Relaxed structures: Mg2CdZnS4

In Mg2CdZnS4, every Zn atom was replaced by Cu, Sn or Hg. Each began in the structure of Mg2CdZnS4, and the atoms and the lattice relaxed within its symmetry.

Mg2CdZnS4 (R3m), relaxed in LDA (VASP):
{"group": "R3m", "cell": {"a": 3.641, "c": 35.769}, "sites": [["Cd", "3a", 0, 0, 0.251], ["Mg", "3a", 0, 0, 0.4983], ["Mg", "3a", 0, 0, 0.749], ["S", "3a", 0, 0, 0.1236], ["S", "3a", 0, 0, 0.3738], ["S", "3a", 0, 0, 0.63], ["S", "3a", 0, 0, 0.8725], ["Zn", "3a", 0, 0, 0.0017]]}

Mg2CdZnS4 (R3m), relaxed in SG4 (VASP):
{"group": "R3m", "cell": {"a": 3.664, "c": 36.015}, "sites": [["Cd", "3a", 0, 0, 0.749], ["Mg", "3a", 0, 0, 0.251], ["Mg", "3a", 0, 0, 0.5018], ["S", "3a", 0, 0, 0.1276], ["S", "3a", 0, 0, 0.3699], ["S", "3a", 0, 0, 0.6261], ["S", "3a", 0, 0, 0.8765], ["Zn", "3a", 0, 0, 0.9982]]}

Mg2CdZnS4 (R3m), relaxed in sX-LDA (VASP):
{"group": "R3m", "cell": {"a": 3.653, "c": 35.885}, "sites": [["Cd", "3a", 0, 0, 0.2503], ["Mg", "3a", 0, 0, 0.4979], ["Mg", "3a", 0, 0, 0.7497], ["S", "3a", 0, 0, 0.1237], ["S", "3a", 0, 0, 0.3754], ["S", "3a", 0, 0, 0.6295], ["S", "3a", 0, 0, 0.8714], ["Zn", "3a", 0, 0, 0.0021]]}

Mg2CdZnS4 (R3m), relaxed in HSE06 (our DFT code):
{"group": "R3m", "cell": {"a": 3.698, "c": 36.33}, "sites": [["Cd", "3a", 0, 0, 0.7493], ["Mg", "3a", 0, 0, 0.2507], ["Mg", "3a", 0, 0, 0.5018], ["S", "3a", 0, 0, 0.1278], ["S", "3a", 0, 0, 0.3704], ["S", "3a", 0, 0, 0.6255], ["S", "3a", 0, 0, 0.8763], ["Zn", "3a", 0, 0, 0.9982]]}

Mg2CdCuS4 (R3m), unstable to distortion according to a learned potential, relaxed in PBEsol (our DFT code):
{"group": "R3m", "cell": {"a": 3.636, "c": 35.85}, "sites": [["Cd", "3a", 0, 0, 0.2524], ["Cu", "3a", 0, 0, 0.0023], ["Mg", "3a", 0, 0, 0.4982], ["Mg", "3a", 0, 0, 0.7477], ["S", "3a", 0, 0, 0.1229], ["S", "3a", 0, 0, 0.3713], ["S", "3a", 0, 0, 0.6323], ["S", "3a", 0, 0, 0.8731]]}

Mg2CdCuS4 (R3m), unstable to distortion according to a learned potential, relaxed in SG4 (VASP):
{"group": "R3m", "cell": {"a": 3.627, "c": 35.791}, "sites": [["Cd", "3a", 0, 0, 0.2524], ["Cu", "3a", 0, 0, 0.0024], ["Mg", "3a", 0, 0, 0.498], ["Mg", "3a", 0, 0, 0.7477], ["S", "3a", 0, 0, 0.1228], ["S", "3a", 0, 0, 0.3714], ["S", "3a", 0, 0, 0.6326], ["S", "3a", 0, 0, 0.8727]]}

Mg2CdCuS4 (R3m), unstable to distortion according to a learned potential, relaxed in HSE06 (our DFT code):
{"group": "R3m", "cell": {"a": 3.662, "c": 36.238}, "sites": [["Cd", "3a", 0, 0, 0.2517], ["Cu", "3a", 0, 0, 0.0025], ["Mg", "3a", 0, 0, 0.498], ["Mg", "3a", 0, 0, 0.7484], ["S", "3a", 0, 0, 0.1232], ["S", "3a", 0, 0, 0.3725], ["S", "3a", 0, 0, 0.6313], ["S", "3a", 0, 0, 0.8724]]}

Mg2CdCuS4 (R3m), unstable to distortion according to a learned potential, relaxed in LDA (CP2K):
{"group": "R3m", "cell": {"a": 3.623, "c": 35.763}, "sites": [["Cd", "3a", 0, 0, 0.2524], ["Cu", "3a", 0, 0, 0.0018], ["Mg", "3a", 0, 0, 0.4984], ["Mg", "3a", 0, 0, 0.7478], ["S", "3a", 0, 0, 0.123], ["S", "3a", 0, 0, 0.3709], ["S", "3a", 0, 0, 0.6326], ["S", "3a", 0, 0, 0.8731]]}

Mg2CdSnS4 (R3m), relaxed in PBEsol (our DFT code):
{"group": "R3m", "cell": {"a": 3.8, "c": 37.707}, "sites": [["Cd", "3a", 0, 0, 0.2455], ["Mg", "3a", 0, 0, 0.4987], ["Mg", "3a", 0, 0, 0.7542], ["S", "3a", 0, 0, 0.1266], ["S", "3a", 0, 0, 0.3832], ["S", "3a", 0, 0, 0.6202], ["S", "3a", 0, 0, 0.8707], ["Sn", "3a", 0, 0, 0.0009]]}

Mg2CdSnS4 (R3m), relaxed in SG4 (VASP):
{"group": "R3m", "cell": {"a": 3.786, "c": 37.659}, "sites": [["Cd", "3a", 0, 0, 0.7546], ["Mg", "3a", 0, 0, 0.2457], ["Mg", "3a", 0, 0, 0.5015], ["S", "3a", 0, 0, 0.1297], ["S", "3a", 0, 0, 0.3796], ["S", "3a", 0, 0, 0.6166], ["S", "3a", 0, 0, 0.8734], ["Sn", "3a", 0, 0, 0.9989]]}

Mg2CdSnS4 (R3m), relaxed in HSE06 (our DFT code):
{"group": "R3m", "cell": {"a": 3.822, "c": 38.002}, "sites": [["Cd", "3a", 0, 0, 0.2453], ["Mg", "3a", 0, 0, 0.4984], ["Mg", "3a", 0, 0, 0.7544], ["S", "3a", 0, 0, 0.1266], ["S", "3a", 0, 0, 0.3836], ["S", "3a", 0, 0, 0.6203], ["S", "3a", 0, 0, 0.8701], ["Sn", "3a", 0, 0, 0.0012]]}

Mg2CdSnS4 (R3m), relaxed in LDA (CP2K):
{"group": "R3m", "cell": {"a": 3.792, "c": 37.429}, "sites": [["Cd", "3a", 0, 0, 0.2459], ["Mg", "3a", 0, 0, 0.4989], ["Mg", "3a", 0, 0, 0.7537], ["S", "3a", 0, 0, 0.1264], ["S", "3a", 0, 0, 0.3825], ["S", "3a", 0, 0, 0.6207], ["S", "3a", 0, 0, 0.871], ["Sn", "3a", 0, 0, 0.0008]]}

Mg2CdSnS4 (R3m), held on the lattice of Mg2CdZnS4, relaxed in r2SCAN (our DFT code):
{"group": "R3m", "cell": {"a": 3.698, "c": 36.348}, "sites": [["Cd", "3a", 0, 0, 0.7549], ["Mg", "3a", 0, 0, 0.2453], ["Mg", "3a", 0, 0, 0.5017], ["S", "3a", 0, 0, 0.1305], ["S", "3a", 0, 0, 0.3796], ["S", "3a", 0, 0, 0.6161], ["S", "3a", 0, 0, 0.8735], ["Sn", "3a", 0, 0, 0.9986]]}

Mg2CdSnS4 (R3m), held on the lattice of Mg2CdZnS4, relaxed in PBEsol (our DFT code):
{"group": "R3m", "cell": {"a": 3.674, "c": 36.074}, "sites": [["Cd", "3a", 0, 0, 0.7548], ["Mg", "3a", 0, 0, 0.2453], ["Mg", "3a", 0, 0, 0.5016], ["S", "3a", 0, 0, 0.1301], ["S", "3a", 0, 0, 0.3797], ["S", "3a", 0, 0, 0.6163], ["S", "3a", 0, 0, 0.8734], ["Sn", "3a", 0, 0, 0.9987]]}

Mg2CdSnS4 (R3m), held on the lattice of Mg2CdZnS4, relaxed in SG4 (VASP):
{"group": "R3m", "cell": {"a": 3.665, "c": 36.013}, "sites": [["Cd", "3a", 0, 0, 0.2451], ["Mg", "3a", 0, 0, 0.4982], ["Mg", "3a", 0, 0, 0.7548], ["S", "3a", 0, 0, 0.1265], ["S", "3a", 0, 0, 0.3839], ["S", "3a", 0, 0, 0.6205], ["S", "3a", 0, 0, 0.8695], ["Sn", "3a", 0, 0, 0.0014]]}

Mg2CdSnS4 (R3m), held on the lattice of Mg2CdZnS4, relaxed in HSE06 (our DFT code):
{"group": "R3m", "cell": {"a": 3.698, "c": 36.329}, "sites": [["Cd", "3a", 0, 0, 0.2451], ["Mg", "3a", 0, 0, 0.4982], ["Mg", "3a", 0, 0, 0.7548], ["S", "3a", 0, 0, 0.1265], ["S", "3a", 0, 0, 0.384], ["S", "3a", 0, 0, 0.6204], ["S", "3a", 0, 0, 0.8695], ["Sn", "3a", 0, 0, 0.0015]]}

Mg2CdSnS4 (R3m), held on the lattice of Mg2CdZnS4, relaxed in LDA (CP2K):
{"group": "R3m", "cell": {"a": 3.66, "c": 35.941}, "sites": [["Cd", "3a", 0, 0, 0.2457], ["Mg", "3a", 0, 0, 0.4986], ["Mg", "3a", 0, 0, 0.7541], ["S", "3a", 0, 0, 0.1263], ["S", "3a", 0, 0, 0.3829], ["S", "3a", 0, 0, 0.621], ["S", "3a", 0, 0, 0.8702], ["Sn", "3a", 0, 0, 0.0012]]}
